Relaxed structures from a DFT study of C on N's site in AlN (P63mc)

They can include metastable forms, forms that only their symmetry keeps from distorting, and reference structures, such as a clean host or a free molecule. Many lattices were held, and may come from another functional.

A supercell with the defect (36 Al, 1 C and 35 N atoms, charge -1), relaxed in r2SCAN:
72
Lattice="9.3154 0 0 4.6577 8.0673 0 0 0 9.952" pbc="T T T"
Al 3.096 1.786 0.014
Al 6.22 1.786 0.014
Al 9.316 1.793 0.026
Al 4.658 4.482 0.021
Al 7.774 4.477 0.014
Al 10.858 4.477 0.014
Al 6.212 7.183 0.014
Al 9.316 7.171 0.013
Al 12.419 7.183 0.014
N 3.126 1.785 1.909
N 6.184 1.785 1.909
C 9.313 1.791 1.931
N 4.655 4.48 1.915
N 7.754 4.503 1.909
N 10.872 4.503 1.909
N 6.225 7.152 1.909
N 9.313 7.169 1.912
N 12.401 7.152 1.909
Al 1.552 0.897 2.503
Al 4.658 0.896 2.499
Al 7.763 0.897 2.503
Al 3.095 3.58 2.489
Al 6.22 3.58 2.489
Al 9.315 3.585 2.503
Al 4.658 6.286 2.489
Al 7.763 6.275 2.499
Al 10.867 6.275 2.499
N 1.583 0.882 4.424
N 4.66 0.896 4.401
N 7.737 0.882 4.424
N 3.107 3.587 4.395
N 6.213 3.587 4.395
N 9.318 3.62 4.424
N 4.66 6.277 4.395
N 7.767 6.278 4.401
N 10.869 6.278 4.401
Al 9.316 1.793 4.916
Al 3.11 1.792 4.988
Al 6.206 1.792 4.988
Al 4.658 4.482 4.979
Al 7.762 4.486 4.988
Al 10.87 4.486 4.988
Al 6.213 7.168 4.988
Al 9.316 7.171 4.987
Al 12.418 7.168 4.988
N 9.313 1.791 6.845
N 3.11 1.796 6.883
N 6.2 1.796 6.883
N 4.655 4.48 6.884
N 7.752 4.483 6.883
N 10.874 4.483 6.883
N 6.207 7.159 6.883
N 9.313 7.169 6.886
N 12.419 7.159 6.883
Al 1.548 0.899 7.45
Al 4.658 0.898 7.479
Al 7.767 0.899 7.45
Al 3.106 3.586 7.479
Al 6.21 3.586 7.479
Al 9.315 3.58 7.45
Al 4.658 6.274 7.479
Al 7.761 6.274 7.479
Al 10.869 6.274 7.479
N 1.566 0.892 9.333
N 7.755 0.892 9.332
N 9.318 3.6 9.333
N 4.66 0.898 9.372
N 3.108 3.588 9.377
N 6.213 3.588 9.377
N 4.66 6.277 9.377
N 7.766 6.277 9.372
N 10.87 6.277 9.372

A supercell with the defect (96 Al, 1 C and 95 N atoms, charge -1), relaxed in r2SCAN:
192
Lattice="12.4205 0 0 6.2102 10.7565 0 0 0 14.928" pbc="T T T"
Al 3.095 1.787 0.017
Al 6.21 1.791 0.012
Al 9.325 1.787 0.017
Al 12.42 1.793 0.033
Al 4.654 4.48 0.014
Al 7.767 4.479 0.014
Al 10.878 4.476 0.017
Al 13.963 4.476 0.017
Al 6.21 7.176 0.015
Al 9.317 7.172 0.012
Al 12.42 7.169 0.011
Al 15.524 7.172 0.012
Al 7.763 9.872 0.017
Al 10.866 9.861 0.011
Al 13.975 9.861 0.011
Al 17.078 9.872 0.017
N 3.137 1.786 1.911
N 6.21 1.791 1.909
N 9.283 1.786 1.911
C 12.42 1.792 1.938
N 4.657 4.481 1.912
N 7.763 4.481 1.912
N 10.857 4.512 1.911
N 13.983 4.512 1.911
N 6.21 7.171 1.912
N 9.316 7.171 1.909
N 12.42 7.176 1.91
N 15.524 7.171 1.909
N 7.784 9.835 1.911
N 17.056 9.835 1.911
N 10.872 9.857 1.91
N 13.967 9.857 1.91
Al 1.555 0.895 2.506
Al 4.664 0.895 2.5
Al 7.756 0.895 2.5
Al 10.865 0.895 2.506
Al 3.093 3.578 2.493
Al 6.21 3.584 2.495
Al 9.328 3.578 2.493
Al 12.421 3.588 2.506
Al 4.656 6.276 2.495
Al 7.765 6.276 2.495
Al 10.866 6.281 2.5
Al 13.975 6.281 2.5
Al 6.21 8.979 2.493
Al 9.32 8.959 2.5
Al 12.42 8.964 2.499
Al 15.521 8.959 2.5
N 1.583 0.879 4.428
N 4.666 0.895 4.402
N 7.756 0.895 4.402
N 10.838 0.879 4.428
N 3.106 3.586 4.399
N 6.211 3.585 4.397
N 9.316 3.586 4.399
N 12.421 3.621 4.428
N 4.658 6.275 4.397
N 7.764 6.275 4.397
N 10.867 6.282 4.402
N 13.975 6.282 4.402
N 6.211 8.964 4.399
N 9.322 8.959 4.402
N 12.421 8.964 4.4
N 15.52 8.959 4.402
Al 12.42 1.793 4.915
Al 3.111 1.791 4.988
Al 6.21 1.793 4.987
Al 9.31 1.791 4.988
Al 4.656 4.481 4.981
Al 7.764 4.481 4.981
Al 10.867 4.487 4.988
Al 13.974 4.487 4.988
Al 6.21 7.173 4.981
Al 9.315 7.171 4.987
Al 12.42 7.171 4.987
Al 15.526 7.171 4.987
Al 7.767 9.856 4.988
Al 10.868 9.86 4.986
Al 13.973 9.86 4.986
Al 17.074 9.856 4.988
N 3.112 1.796 6.89
N 6.21 1.794 6.887
N 9.307 1.796 6.89
N 12.42 1.792 6.856
N 4.66 4.483 6.883
N 7.76 4.483 6.883
N 10.861 4.486 6.889
N 13.979 4.486 6.889
N 6.21 7.168 6.882
N 9.314 7.17 6.887
N 12.42 7.171 6.887
N 15.526 7.17 6.887
N 7.763 9.851 6.889
N 10.868 9.859 6.887
N 13.972 9.859 6.887
N 17.077 9.851 6.889
Al 1.548 0.899 7.45
Al 10.873 0.899 7.45
Al 12.421 3.58 7.45
Al 4.659 0.897 7.474
Al 7.762 0.897 7.474
Al 3.108 3.587 7.471
Al 6.21 3.587 7.472
Al 9.313 3.587 7.471
Al 4.659 6.274 7.472
Al 7.762 6.274 7.472
Al 10.867 6.275 7.474
Al 13.974 6.275 7.474
Al 6.21 8.961 7.471
Al 9.316 8.963 7.474
Al 12.421 8.964 7.474
Al 15.525 8.963 7.474
N 1.554 0.897 9.356
N 4.66 0.896 9.371
N 7.761 0.896 9.371
N 10.868 0.897 9.356
N 3.109 3.588 9.368
N 6.211 3.587 9.372
N 9.313 3.588 9.368
N 12.421 3.587 9.356
N 4.659 6.275 9.372
N 7.763 6.275 9.372
N 10.868 6.278 9.371
N 13.974 6.278 9.371
N 6.211 8.961 9.368
N 9.318 8.963 9.371
N 12.421 8.964 9.372
N 15.524 8.963 9.371
Al 12.42 1.793 9.945
Al 3.104 1.793 9.952
Al 6.21 1.793 9.962
Al 9.317 1.793 9.952
Al 4.657 4.482 9.964
Al 7.763 4.482 9.964
Al 10.869 4.481 9.952
Al 13.972 4.481 9.952
Al 6.21 7.172 9.963
Al 9.315 7.171 9.962
Al 12.421 7.171 9.962
Al 15.526 7.171 9.962
Al 7.762 9.861 9.952
Al 10.868 9.86 9.962
Al 13.973 9.86 9.962
Al 17.079 9.861 9.952
N 3.107 1.794 11.846
N 9.312 1.794 11.846
N 12.42 1.792 11.838
N 10.865 4.483 11.846
N 13.975 4.483 11.846
N 7.762 9.857 11.846
N 17.078 9.857 11.846
N 6.21 1.793 11.859
N 4.658 4.482 11.861
N 7.762 4.482 11.861
N 6.21 7.17 11.861
N 9.314 7.17 11.859
N 12.42 7.171 11.858
N 15.526 7.17 11.859
N 10.868 9.86 11.858
N 13.972 9.86 11.858
Al 1.552 0.897 12.439
Al 10.868 0.897 12.439
Al 3.102 3.583 12.45
Al 9.319 3.583 12.45
Al 12.421 3.585 12.439
Al 6.21 8.968 12.45
Al 4.655 0.898 12.45
Al 7.766 0.898 12.45
Al 6.21 3.585 12.454
Al 4.658 6.275 12.454
Al 7.763 6.275 12.454
Al 10.868 6.271 12.45
Al 13.973 6.271 12.45
Al 9.313 8.966 12.45
Al 12.421 8.964 12.452
Al 15.528 8.966 12.45
N 1.565 0.89 14.314
N 4.659 0.897 14.345
N 7.762 0.897 14.345
N 10.857 0.89 14.314
N 3.104 3.585 14.347
N 9.318 3.585 14.347
N 12.421 3.599 14.314
N 10.868 6.276 14.345
N 13.974 6.276 14.345
N 6.211 8.967 14.347
N 9.317 8.963 14.345
N 12.421 8.964 14.348
N 15.525 8.963 14.345
N 6.211 3.586 14.35
N 4.659 6.275 14.35
N 7.763 6.275 14.35

A supercell with the defect (36 Al, 1 C and 35 N atoms, charge -1), relaxed in HSE06 with r2SCAN's correction to the forces for the k-mesh:
72
Lattice="9.3133 0 0 4.6567 8.0656 0 0 0 9.9491" pbc="T T T"
Al 3.095 1.786 0.014
Al 6.219 1.786 0.014
Al 9.314 1.793 0.025
Al 4.657 4.481 0.021
Al 7.772 4.476 0.014
Al 10.855 4.476 0.014
Al 6.21 7.181 0.014
Al 9.314 7.17 0.013
Al 12.417 7.181 0.014
N 3.126 1.784 1.908
N 6.183 1.784 1.908
C 9.311 1.79 1.931
N 4.654 4.479 1.915
N 7.752 4.503 1.908
N 10.87 4.502 1.908
N 6.224 7.149 1.908
N 12.398 7.149 1.908
N 9.311 7.167 1.911
Al 1.552 0.896 2.502
Al 4.657 0.895 2.498
Al 7.761 0.896 2.502
Al 3.094 3.579 2.488
Al 6.219 3.579 2.488
Al 9.313 3.585 2.502
Al 4.657 6.285 2.488
Al 7.762 6.273 2.498
Al 10.865 6.273 2.498
N 1.583 0.882 4.423
N 4.659 0.896 4.4
N 7.736 0.882 4.423
N 3.107 3.587 4.394
N 6.212 3.587 4.394
N 9.316 3.619 4.424
N 4.659 6.276 4.394
N 7.766 6.277 4.4
N 10.866 6.277 4.4
Al 9.314 1.793 4.914
Al 3.109 1.792 4.986
Al 6.205 1.792 4.986
Al 4.657 4.481 4.977
Al 7.76 4.485 4.986
Al 10.867 4.485 4.986
Al 6.212 7.166 4.986
Al 9.314 7.17 4.986
Al 12.415 7.166 4.986
N 9.311 1.79 6.844
N 3.11 1.796 6.882
N 6.199 1.796 6.882
N 4.654 4.479 6.882
N 7.75 4.482 6.882
N 10.872 4.482 6.882
N 6.205 7.158 6.882
N 9.311 7.167 6.885
N 12.417 7.158 6.882
Al 1.548 0.898 7.447
Al 7.765 0.898 7.447
Al 9.313 3.58 7.447
Al 4.657 0.898 7.477
Al 3.105 3.585 7.477
Al 6.208 3.585 7.477
Al 4.657 6.272 7.477
Al 7.76 6.272 7.477
Al 10.867 6.272 7.477
N 1.566 0.892 9.329
N 7.753 0.892 9.329
N 9.316 3.599 9.329
N 4.659 0.897 9.369
N 3.107 3.587 9.374
N 6.211 3.587 9.374
N 4.659 6.275 9.374
N 7.765 6.276 9.369
N 10.867 6.276 9.369

A supercell with the defect (36 Al, 1 C and 35 N atoms, charge -1), relaxed in PBEsol with r2SCAN's correction to the forces for the k-mesh:
72
Lattice="9.3391 0 0 4.6695 8.0879 0 0 0 9.9644" pbc="T T T"
Al 3.103 1.79 0.013
Al 6.237 1.791 0.013
Al 9.34 1.798 0.025
Al 4.67 4.494 0.021
Al 7.794 4.488 0.013
Al 10.885 4.488 0.013
Al 6.228 7.202 0.013
Al 9.34 7.189 0.012
Al 12.451 7.202 0.013
N 3.134 1.788 1.912
N 6.2 1.788 1.912
C 9.337 1.795 1.937
N 4.667 4.491 1.919
N 7.774 4.514 1.912
N 10.899 4.514 1.912
N 6.241 7.17 1.912
N 9.336 7.187 1.916
N 12.432 7.17 1.912
Al 1.558 0.897 2.506
Al 4.669 0.897 2.501
Al 7.781 0.897 2.506
Al 3.102 3.588 2.491
Al 6.237 3.588 2.491
Al 9.339 3.596 2.506
Al 4.669 6.303 2.491
Al 7.783 6.291 2.501
Al 10.895 6.291 2.501
N 1.589 0.884 4.431
N 4.673 0.899 4.407
N 7.756 0.884 4.431
N 3.116 3.597 4.401
N 6.229 3.597 4.401
N 9.342 3.631 4.431
N 4.672 6.293 4.401
N 7.787 6.294 4.407
N 10.897 6.294 4.407
Al 9.34 1.798 4.916
Al 3.118 1.797 4.994
Al 6.222 1.797 4.994
Al 4.67 4.494 4.984
Al 7.781 4.498 4.994
Al 10.898 4.498 4.994
Al 6.229 7.186 4.994
Al 9.339 7.19 4.993
Al 12.45 7.186 4.994
N 3.118 1.801 6.893
N 6.215 1.801 6.893
N 9.336 1.795 6.85
N 4.667 4.491 6.893
N 7.771 4.495 6.893
N 10.902 4.495 6.893
N 6.222 7.177 6.893
N 9.336 7.187 6.896
N 12.451 7.177 6.893
Al 1.552 0.901 7.456
Al 4.669 0.9 7.488
Al 7.787 0.901 7.456
Al 3.114 3.595 7.489
Al 6.225 3.595 7.489
Al 9.339 3.589 7.455
Al 4.669 6.289 7.489
Al 7.781 6.289 7.488
Al 10.897 6.289 7.488
N 1.569 0.895 9.343
N 7.776 0.896 9.343
N 9.342 3.608 9.343
N 4.673 0.9 9.385
N 3.116 3.597 9.39
N 6.229 3.597 9.39
N 4.672 6.293 9.39
N 7.786 6.293 9.385
N 10.898 6.293 9.385
